GeGa2Sb2Te7 (P3m1)

GeGa2Sb2Te7 was derived from GeBi2Sb2Te7 (P3m1; itself made from GeSb4Te7 by substitution) by replacing Bi by Ga.

We optimised the atoms and lattice with plane-wave rev-vdW-DF2 in VASP, keeping the symmetry.

Computing times, on virtual CPUs of a shared server
Method | k-points | One run
rev-vdW-DF2 (VASP) | 8×8×1 | 4.5 min on 8 CPUs
One run is the wall time to compute the 12-atom cell from scratch, at fixed geometry with those k-points, plus any analysis of its bands, orbitals and charges, which differs between methods.

The density of states is a broadened average over interpolated bands, and can be 20% or more from the value at the Fermi level itself.

Property | rev-vdW-DF2
Formation energy (eV/atom) | −0.129
Volume per atom (Å³) | 29.31
Density of states within 0.4 eV of E_F (states/eV per atom) | 0.39

It has no band gap in rev-vdW-DF2, and the states at the Fermi level are mainly Te p.

data_GeGa2Sb2Te7
_symmetry_space_group_name_H-M 'P3m1'
_symmetry_Int_Tables_number 156
_cell_length_a 4.193
_cell_length_b 4.193
_cell_length_c 23.102
_cell_angle_alpha 90
_cell_angle_beta 90
_cell_angle_gamma 120
loop_
_atom_site_label
_atom_site_fract_x
_atom_site_fract_y
_atom_site_fract_z
Ge1 0 0 0.5059
Sb1 0.3333 0.6667 0.9183
Sb2 0.6667 0.3333 0.3422
Te1 0.6667 0.3333 0.8412
Te2 0.3333 0.6667 0.1452
Te3 0 0 0.7198
Te4 0.3333 0.6667 0.4319
Te5 0.6667 0.3333 0.5789
Te6 0 0 0.0056
Te7 0 0 0.2654
Ga1 0.6667 0.3333 0.0852
Ga2 0.3333 0.6667 0.6604